Relaxed structures: InI

The outermost plane of In on both faces of a (001) film of InI was replaced by K, Au or Tl. The film has 10 atoms in its cell. They relaxed, at the in-plane lattice that an earlier step gave it.

A (001) film of InI, about 12 Å thick, relaxed in PBEsol (GPAW):
10
Lattice="4.7401 0 0 -2.37 6.2136 0 0 0 22.3811" pbc="T T F"
I 2.37 4.451 6.521
In 2.37 1.282 6.697
In 0 4.959 8.762
I 0 1.819 8.882
In 2.37 1.074 11.191
I 2.37 4.386 11.191
I 0 1.819 13.499
In 0 4.959 13.619
In 2.37 1.282 15.684
I 2.37 4.451 15.86

A (001) film of InI, about 12 Å thick, with K for the outermost In, relaxed in PBEsol (GPAW):
10
Lattice="4.7401 0 0 -2.37 6.2136 0 0 0 22.3388" pbc="T T F"
I 2.37 4.712 6.245
K 2.37 1.201 6.327
I 0 1.764 8.801
In 0 4.849 8.82
In 2.37 1.085 11.169
I 2.37 4.344 11.169
I 0 1.764 13.538
In 0 4.849 13.519
K 2.37 1.201 16.012
I 2.37 4.712 16.094

A (001) film of InI, about 12 Å thick, with Au for the outermost In, relaxed in PBEsol (GPAW):
10
Lattice="4.7401 0 0 -2.37 6.2136 0 0 0 22.3388" pbc="T T F"
I 2.37 4.053 6.156
In 0 4.821 8.286
Au 2.37 2.894 8.603
I 0 1.226 8.767
In 2.37 0.473 11.169
I 2.37 4.018 11.169
I 0 1.226 13.572
Au 2.37 2.894 13.736
In 0 4.821 14.053
I 2.37 4.053 16.182

A (001) film of InI, about 12 Å thick, with Tl for the outermost In, relaxed in PBEsol (GPAW):
10
Lattice="4.7401 0 0 -2.37 6.2136 0 0 0 22.3388" pbc="T T F"
I 2.37 4.557 6.465
Tl 2.37 1.207 6.574
I 0 1.82 8.845
In 0 4.926 8.784
In 2.37 1.083 11.169
I 2.37 4.378 11.169
I 0 1.82 13.494
In 0 4.926 13.555
Tl 2.37 1.207 15.765
I 2.37 4.557 15.873
